Relaxed structures: CuInSe2

In CuInSe2, every Se atom was replaced by S or Te. Each began in the structure of CuInSe2, and the atoms and the lattice relaxed within its symmetry.

CuInS2 (P3m1), held on the lattice of CuInSe2, relaxed in PBE (GPAW):
{"group": "P3m1", "cell": {"a": 4.147, "c": 6.842}, "sites": [["Cu", "1b", "1/3", "2/3", 0.5707], ["In", "1c", "2/3", "1/3", 0.966], ["S", "1b", "1/3", "2/3", 0.1192], ["S", "1c", "2/3", "1/3", 0.6041]]}
